K4MgNi3F12 (Im-3m)

This crystal was derived from KCoF3 (Pm-3m) by replacing Co by Fe, then replacing Fe by Ni, then replacing 25% of the Ni by Mg in an ordered pattern.

Method
VASP relaxed the cell in r2SCAN, with PBE PAW potentials (F, Mg, K_sv, Ni), a 520 eV cutoff, Gaussian smearing of 0.02 eV. That geometry also served for the hybrid r2SCAN0 (VASP). A copy was also relaxed with PBEsol (GPAW).

Computing times, on virtual CPUs of a shared Intel Xeon server
Method | k-points | One run
r2SCAN (VASP) | 4×4×4 | not given
PBEsol (GPAW) | 4×4×4 | 15 min on 8 CPUs
r2SCAN0 (VASP) | 2×2×2 | not given
One run is the wall time to compute the 20-atom cell from scratch, at fixed geometry with those k-points, plus any analysis of its bands, orbitals and charges, which differs between methods.

Bulk K4MgNi3F12 was computed with parallel spins. At its relaxed geometry under PBEsol, one antiparallel start ends about 115 meV per magnetic atom lower, so the moment, gap and stability given are not the ground state's.

Structure
{"space_group": "Im-3m (No. 229)", "abc_angstrom": [7.992, 7.992, 7.992], "angles": [90, 90, 90], "sites": [["F", "12e", 0, 0, 0.2482], ["F", "12d", 0, 0.25, 0.5], ["K", "8c", 0.25, 0.25, 0.25], ["Mg", "2a", 0, 0, 0], ["Ni", "6b", 0, 0, 0.5]]}

Stability
At 0 K, the machine-learned potential PET-OMat-S+D3(BJ) finds no imaginary vibration at the zone centre.

Properties
Property | Method and value
Band gap (eV) | r2SCAN gives 2.39, r2SCAN0 gives 7.32, PBEsol gives 0.43
Formation energy (eV/atom) | r2SCAN gives −2.881, PBEsol gives −2.416
Spin moment per atom (μB) | r2SCAN gives 0.30, r2SCAN0 gives 0.30, PBEsol gives 0.30
Volume per atom (Å³) | r2SCAN gives 12.76, PBEsol gives 12.79
Harmonic-mean electron mass (m_e) | r2SCAN gives 1.764, PBEsol gives 1.506

In r2SCAN the valence edge is mainly Ni d and F p; the conduction edge is mainly Ni d.